Relaxed structures: NiPtAsI

Hydrostatic pressure was applied to NiPtAsI. The atoms and the lattice relaxed at each pressure.

NiPtAsI (P3m1), unstable to distortion according to a learned potential, relaxed in PBE (VASP):
{"group": "P3m1", "cell": {"a": 3.821, "c": 6.355}, "sites": [["As", "1a", 0, 0, 0.7626], ["I", "1c", "2/3", "1/3", 0.2114], ["Ni", "1b", "1/3", "2/3", 0.9618], ["Pt", "1b", "1/3", "2/3", 0.5642]]}

NiPtAsI (P3m1), at 2 GPa, relaxed in PBE (VASP):
{"group": "P3m1", "cell": {"a": 3.801, "c": 6.255}, "sites": [["As", "1a", 0, 0, 0.7636], ["I", "1c", "2/3", "1/3", 0.2142], ["Ni", "1b", "1/3", "2/3", 0.9629], ["Pt", "1b", "1/3", "2/3", 0.5593]]}

NiPtAsI (P3m1), at 4 GPa, relaxed in PBE (VASP):
{"group": "P3m1", "cell": {"a": 3.783, "c": 6.172}, "sites": [["As", "1a", 0, 0, 0.7646], ["I", "1c", "2/3", "1/3", 0.2155], ["Ni", "1b", "1/3", "2/3", 0.9643], ["Pt", "1b", "1/3", "2/3", 0.5556]]}

NiPtAsI (P3m1), at 6 GPa, relaxed in PBE (VASP):
{"group": "P3m1", "cell": {"a": 3.776, "c": 6.073}, "sites": [["As", "1a", 0, 0, 0.7652], ["I", "1c", "2/3", "1/3", 0.2165], ["Ni", "1b", "1/3", "2/3", 0.9665], ["Pt", "1b", "1/3", "2/3", 0.5517]]}

NiPtAsI (P3m1), at 8 GPa, relaxed in PBE (VASP):
{"group": "P3m1", "cell": {"a": 3.846, "c": 5.71}, "sites": [["As", "1a", 0, 0, 0.7633], ["I", "1c", "2/3", "1/3", 0.217], ["Ni", "1b", "1/3", "2/3", 0.9796], ["Pt", "1b", "1/3", "2/3", 0.5401]]}
